Relaxed structures: Ga5Al3N7P

In Ga5Al3N7P, every P atom was replaced by As or Sb. Each began in the structure of Ga5Al3N7P, and the atoms and the lattice relaxed within its symmetry.

Ga5Al3N7P (P3m1), relaxed in PBEsol:
{"group": "P3m1", "cell": {"a": 3.225, "c": 21.323}, "sites": [["Al", "1c", "2/3", "1/3", 0.2731], ["Al", "1c", "2/3", "1/3", 0.5094], ["Al", "1c", "2/3", "1/3", 0.7458], ["Ga", "1a", 0, 0, 0.1062], ["Ga", "1a", 0, 0, 0.3914], ["Ga", "1a", 0, 0, 0.628], ["Ga", "1a", 0, 0, 0.8642], ["Ga", "1c", "2/3", "1/3", 0.985], ["N", "1a", 0, 0, 0.4831], ["N", "1a", 0, 0, 0.7198], ["N", "1a", 0, 0, 0.9561], ["N", "1c", "2/3", "1/3", 0.0772], ["N", "1c", "2/3", "1/3", 0.3615], ["N", "1c", "2/3", "1/3", 0.5982], ["N", "1c", "2/3", "1/3", 0.8347], ["P", "1a", 0, 0, 0.2164]]}

Ga5Al3N7As (P3m1), relaxed in PBEsol:
{"group": "P3m1", "cell": {"a": 3.211, "c": 21.78}, "sites": [["Al", "1c", "2/3", "1/3", 0.2816], ["Al", "1c", "2/3", "1/3", 0.5132], ["Al", "1c", "2/3", "1/3", 0.7451], ["As", "1a", 0, 0, 0.2138], ["Ga", "1a", 0, 0, 0.0989], ["Ga", "1a", 0, 0, 0.3975], ["Ga", "1a", 0, 0, 0.6296], ["Ga", "1a", 0, 0, 0.8613], ["Ga", "1c", "2/3", "1/3", 0.9798], ["N", "1a", 0, 0, 0.4875], ["N", "1a", 0, 0, 0.7195], ["N", "1a", 0, 0, 0.9513], ["N", "1c", "2/3", "1/3", 0.0705], ["N", "1c", "2/3", "1/3", 0.3681], ["N", "1c", "2/3", "1/3", 0.6003], ["N", "1c", "2/3", "1/3", 0.8322]]}

Ga5Al3N7Sb (P3m1), unstable to distortion according to a learned potential, relaxed in PBEsol:
{"group": "P3m1", "cell": {"a": 3.151, "c": 23.887}, "sites": [["Al", "1c", "2/3", "1/3", 0.3167], ["Al", "1c", "2/3", "1/3", 0.5307], ["Al", "1c", "2/3", "1/3", 0.7441], ["Ga", "1a", 0, 0, 0.0704], ["Ga", "1a", 0, 0, 0.4245], ["Ga", "1a", 0, 0, 0.6379], ["Ga", "1a", 0, 0, 0.8512], ["Ga", "1c", "2/3", "1/3", 0.9603], ["N", "1a", 0, 0, 0.5063], ["N", "1a", 0, 0, 0.7197], ["N", "1a", 0, 0, 0.9328], ["N", "1c", "2/3", "1/3", 0.0419], ["N", "1c", "2/3", "1/3", 0.3968], ["N", "1c", "2/3", "1/3", 0.6099], ["N", "1c", "2/3", "1/3", 0.8233], ["Sb", "1a", 0, 0, 0.1837]]}
